Relaxed structures: Ag3PS4

Shear strain was applied to Ag3PS4 between [001] and [010]. The strain is the decrease of the right angle between them, in hundredths of a radian. Only the atoms relaxed in the strained cells.

Ag3PS4 (Pmn21), relaxed in HSE06 (VASP):
{"group": "Pmn2_1", "cell": {"a": 7.74, "b": 6.872, "c": 6.585}, "sites": [["Ag", "2a", 0, 0.8598, 0.0154], ["Ag", "4b", 0.2372, 0.6897, 0.5436], ["P", "2a", 0, 0.1874, 0.5236], ["S", "2a", 0, 0.1901, 0.8331], ["S", "2a", 0, 0.9115, 0.4069], ["S", "4b", 0.2174, 0.3308, 0.4241]]}

Ag3PS4 (Pmn21), +2.25% shear strain between [001] and [010], relaxed in HSE06 (VASP):
{"group": "Pm", "cell": {"a": 6.587, "b": 7.741, "c": 6.87, "beta": 91.29}, "sites": [["Ag", "1a", 0.0208, 0, 0.1402], ["Ag", "1b", 0.51, 0.5, 0.8601], ["Ag", "2c", 0.0421, 0.2643, 0.6928], ["Ag", "2c", 0.5452, 0.2388, 0.313], ["P", "1a", 0.5239, 0, 0.8122], ["P", "1b", 0.0234, 0.5, 0.1869], ["S", "1a", 0.4112, 0, 0.0874], ["S", "1a", 0.8332, 0, 0.8088], ["S", "1b", 0.3329, 0.5, 0.1893], ["S", "1b", 0.9023, 0.5, 0.9099], ["S", "2c", 0.4216, 0.217, 0.6677], ["S", "2c", 0.9265, 0.2823, 0.3292]]}

Ag3PS4 (Pmn21), +2.25% shear strain between [001] and [010], relaxed in PBEsol (VASP):
{"group": "Pm", "cell": {"a": 6.452, "b": 7.538, "c": 6.779, "beta": 91.29}, "sites": [["Ag", "1a", 0.0134, 0, 0.1414], ["Ag", "1b", 0.498, 0.5, 0.8571], ["Ag", "2c", 0.0461, 0.2731, 0.6956], ["Ag", "2c", 0.5487, 0.2325, 0.3105], ["P", "1a", 0.5261, 0, 0.8109], ["P", "1b", 0.0243, 0.5, 0.1889], ["S", "1a", 0.402, 0, 0.089], ["S", "1a", 0.8444, 0, 0.8066], ["S", "1b", 0.3429, 0.5, 0.1907], ["S", "1b", 0.8907, 0.5, 0.9092], ["S", "2c", 0.4218, 0.2238, 0.6597], ["S", "2c", 0.9269, 0.2747, 0.3372]]}

Ag3PS4 (Pmn21), +2.25% shear strain between [001] and [010], relaxed in r2SCAN (VASP):
{"group": "Pm", "cell": {"a": 6.479, "b": 7.618, "c": 6.92, "beta": 91.29}, "sites": [["Ag", "1a", 0.9944, 0, 0.1513], ["Ag", "1b", 0.4787, 0.5, 0.8488], ["Ag", "2c", 0.0521, 0.2835, 0.7066], ["Ag", "2c", 0.5526, 0.2214, 0.299], ["P", "1a", 0.5292, 0, 0.8031], ["P", "1b", 0.0266, 0.5, 0.196], ["S", "1a", 0.3964, 0, 0.07], ["S", "1a", 0.8444, 0, 0.8078], ["S", "1b", 0.3417, 0.5, 0.1907], ["S", "1b", 0.886, 0.5, 0.9267], ["S", "2c", 0.4285, 0.2192, 0.6524], ["S", "2c", 0.9325, 0.28, 0.3447]]}

Ag3PS4 (Pmn21), +4.5% shear strain between [001] and [010], relaxed in HSE06 (VASP):
{"group": "Pm", "cell": {"a": 6.589, "b": 7.741, "c": 6.871, "beta": 92.58}, "sites": [["Ag", "1a", 0.0263, 0, 0.1409], ["Ag", "1b", 0.5046, 0.5, 0.8602], ["Ag", "2c", 0.0409, 0.2659, 0.6951], ["Ag", "2c", 0.5468, 0.2405, 0.3163], ["P", "1a", 0.5242, 0, 0.8119], ["P", "1b", 0.0229, 0.5, 0.1863], ["S", "1a", 0.4159, 0, 0.0863], ["S", "1a", 0.8335, 0, 0.808], ["S", "1b", 0.3325, 0.5, 0.1883], ["S", "1b", 0.898, 0.5, 0.9081], ["S", "2c", 0.4192, 0.2166, 0.6661], ["S", "2c", 0.9286, 0.282, 0.3274]]}

Ag3PS4 (Pmn21), +4.5% shear strain between [001] and [010], relaxed in PBEsol (VASP):
{"group": "Pm", "cell": {"a": 6.454, "b": 7.538, "c": 6.78, "beta": 92.58}, "sites": [["Ag", "1a", 0.0195, 0, 0.1417], ["Ag", "1b", 0.49, 0.5, 0.8562], ["Ag", "2c", 0.0454, 0.276, 0.6984], ["Ag", "2c", 0.5501, 0.2347, 0.3135], ["P", "1a", 0.5272, 0, 0.8108], ["P", "1b", 0.0235, 0.5, 0.1886], ["S", "1a", 0.4072, 0, 0.0881], ["S", "1a", 0.8454, 0, 0.8054], ["S", "1b", 0.3421, 0.5, 0.1896], ["S", "1b", 0.8851, 0.5, 0.908], ["S", "2c", 0.4195, 0.223, 0.6581], ["S", "2c", 0.9293, 0.2741, 0.3359]]}

Ag3PS4 (Pmn21), +4.5% shear strain between [001] and [010], relaxed in r2SCAN (VASP):
{"group": "Pm", "cell": {"a": 6.48, "b": 7.618, "c": 6.922, "beta": 92.58}, "sites": [["Ag", "1a", 0.0029, 0, 0.1514], ["Ag", "1b", 0.4721, 0.5, 0.8493], ["Ag", "2c", 0.0514, 0.2854, 0.7084], ["Ag", "2c", 0.5524, 0.2242, 0.3028], ["P", "1a", 0.5303, 0, 0.8031], ["P", "1b", 0.0253, 0.5, 0.1949], ["S", "1a", 0.4021, 0, 0.0692], ["S", "1a", 0.8456, 0, 0.8071], ["S", "1b", 0.3403, 0.5, 0.19], ["S", "1b", 0.8815, 0.5, 0.9241], ["S", "2c", 0.4263, 0.2188, 0.6516], ["S", "2c", 0.9342, 0.2795, 0.3426]]}

Ag3PS4 (Pmn21), +6.75% shear strain between [001] and [010], relaxed in HSE06 (VASP):
{"group": "Pm", "cell": {"a": 6.591, "b": 7.741, "c": 6.874, "beta": 93.87}, "sites": [["Ag", "1a", 0.0312, 0, 0.142], ["Ag", "1b", 0.499, 0.5, 0.8603], ["Ag", "2c", 0.0397, 0.2673, 0.6971], ["Ag", "2c", 0.5483, 0.2418, 0.3196], ["P", "1a", 0.5247, 0, 0.8117], ["P", "1b", 0.0226, 0.5, 0.1854], ["S", "1a", 0.4205, 0, 0.0855], ["S", "1a", 0.8338, 0, 0.8072], ["S", "1b", 0.3323, 0.5, 0.1874], ["S", "1b", 0.8937, 0.5, 0.9062], ["S", "2c", 0.4168, 0.2161, 0.6647], ["S", "2c", 0.9307, 0.2818, 0.3257]]}

Ag3PS4 (Pmn21), +6.75% shear strain between [001] and [010], relaxed in PBEsol (VASP):
{"group": "Pm", "cell": {"a": 6.456, "b": 7.538, "c": 6.782, "beta": 93.87}, "sites": [["Ag", "1a", 0.0259, 0, 0.1418], ["Ag", "1b", 0.4798, 0.5, 0.8542], ["Ag", "2c", 0.045, 0.2797, 0.7013], ["Ag", "2c", 0.552, 0.2372, 0.3167], ["P", "1a", 0.5286, 0, 0.811], ["P", "1b", 0.0226, 0.5, 0.1884], ["S", "1a", 0.4128, 0, 0.0873], ["S", "1a", 0.8466, 0, 0.804], ["S", "1b", 0.3413, 0.5, 0.1884], ["S", "1b", 0.8788, 0.5, 0.9071], ["S", "2c", 0.4173, 0.2219, 0.6562], ["S", "2c", 0.9319, 0.2736, 0.3347]]}

Ag3PS4 (Pmn21), +6.75% shear strain between [001] and [010], relaxed in r2SCAN (VASP):
{"group": "Pm", "cell": {"a": 6.482, "b": 7.618, "c": 6.924, "beta": 93.87}, "sites": [["Ag", "1a", 0.0124, 0, 0.1511], ["Ag", "1b", 0.4674, 0.5, 0.8501], ["Ag", "2c", 0.0496, 0.2865, 0.7087], ["Ag", "2c", 0.5522, 0.2276, 0.3082], ["P", "1a", 0.5312, 0, 0.8038], ["P", "1b", 0.024, 0.5, 0.1933], ["S", "1a", 0.4089, 0, 0.0697], ["S", "1a", 0.8465, 0, 0.8062], ["S", "1b", 0.339, 0.5, 0.189], ["S", "1b", 0.8778, 0.5, 0.9206], ["S", "2c", 0.4234, 0.2184, 0.6516], ["S", "2c", 0.9356, 0.279, 0.3396]]}
